Orthorhombic NbWTa2Si4 from first principles

NbWTa2Si4 was built from NbWTi2Si4 (Pmm2; itself made from TiSi by substitution) by replacing Ti by Ta.

How was it computed?
The geometry is from r2SCAN (our DFT code, 500 eV cutoff) under symmetry constraints. Single-point runs followed with the hybrid HSE06 (our DFT code) and the hybrid HISS (our DFT code). Values from PBEsol (our DFT code) follow a separate relaxation.

Computing times, on virtual CPUs of a shared AMD EPYC server
Method | k-points | One run
r2SCAN (our DFT code) | 13×5×8 | 1.8 min on 1 CPU
r2SCAN (VASP) | 13×5×8 | not given
PBEsol (our DFT code) | 13×5×8 | 71 s on 1 CPU
r2SCAN+D3(BJ)+SOC (our DFT code) | 13×5×8 | 2.1 min on 2 CPUs
HSE06 (our DFT code) | 11×4×7 | 2.1 min on 4 CPUs
HISS (our DFT code) | 11×4×7 | 1.9 min on 4 CPUs
PBEsol+DMFT (w2dynamics) | 12×6×4 | not given
One run is the wall time to compute the 8-atom cell from scratch, at fixed geometry with those k-points, plus any analysis of its bands, orbitals and charges, which differs between methods. DMFT's k-points and times are for primitive cells, which can have fewer atoms, and one run covers its bands and all the iterations of its loop.

HSE06 tends to make a metal's bands too wide and its moments too large, so a GGA is often nearer to measurement. HISS tends to make a metal's bands too wide and its moments too large, so a GGA is often nearer to measurement. HISS is a doubly range-separated hybrid on PBE, with exact exchange only at middle range. The density of states is a broadened average over interpolated bands, and can be 20% or more from the value at the Fermi level itself.

Where are the atoms?
The crystal is orthorhombic (Pmm2). Its primitive cell in POSCAR format:
NbWTa2Si4
1.0
2.9507 0 0
0 7.6166 0
0 0 5.5891
Si Ta Nb W
4 2 1 1
Direct
0 0.7425 0.6348
0 0.2575 0.6348
0.5 0.2524 0.147
0.5 0.7476 0.147
0.5 0 0.4621
0 0 0.9599
0 0.5 0.9597
0.5 0.5 0.4607

What is known of its stability?
At 0 K, PBEsol finds an imaginary vibration in a supercell of 128 atoms, which may only come from too few k-points.

What does the calculation predict?
Property | Method and value
Formation energy (eV/atom) | r2SCAN gives −0.208, PBEsol gives −0.303
Volume per atom (Å³) | r2SCAN gives 15.70, PBEsol gives 15.39
Density of states at E_F (states/eV per atom) | r2SCAN gives 0.43, HSE06 gives 0.34, PBEsol gives 0.42, HISS gives 0.32
Highest phonon at Γ (cm⁻¹) | PBEsol gives 425

It has no band gap in r2SCAN, and the states at the Fermi level are mainly Ta d, W d and Nb d. It has none in HSE06 or HISS either. The machine-learned potential PET-MAD-S 1.6 has no result, as it relaxes the crystal to another structure. Dynamical mean-field theory (PBEsol+DMFT in w2dynamics; U = 3 eV and J = 0.48 eV on Nb d) describes the paramagnet at 600 K. Such results depend on U and J. The paramagnet is a Fermi liquid. It has a mass enhancement of 1.0 and no large unscreened d moment.